Relaxed structures: LuYTa2O8

One point defect at a time was put into LuYTa2O8: Ta vacancy (site 1 of 2); Ta vacancy (site 2 of 2). The perfect cell has 24 atoms. Its lattice was held, and the atoms relaxed.

A neutral Ta vacancy (site 2 of 2) in LuYTa2O8 (P2), 24-atom cell, spin-polarized, relaxed in PBE (VASP):
23
Lattice="4.9361 0 -4.9307 0.3627 5.5685 5.1073 0.3627 -5.5685 5.1073" pbc="T T T"
O 3.844 0.114 -0.99
O 5.107 2.614 -0.973
Ta 2.649 -1.15 0.088
Ta 5.217 0.938 0.28
O 1.455 0.114 1.167
O 3.999 -0.338 1.347
O 4.192 -5.312 1.441
O 2.178 -2.438 1.413
O 4.596 2.355 1.47
O 1.535 2.824 1.564
Lu 2.728 -4.249 2.613
Y 0.181 -1.46 2.554
Lu 2.934 1.32 2.671
O 4.126 -2.744 3.72
O 1.066 -3.214 3.814
O 1.47 0.256 3.843
O 4.445 0.359 3.92
O 3.483 3.131 3.871
O 1.662 5.23 3.937
Ta 0.444 -4.63 5.004
O 0.554 -2.954 6.257
O 1.579 0.359 6.471
Y 0.544 -1.203 7.661
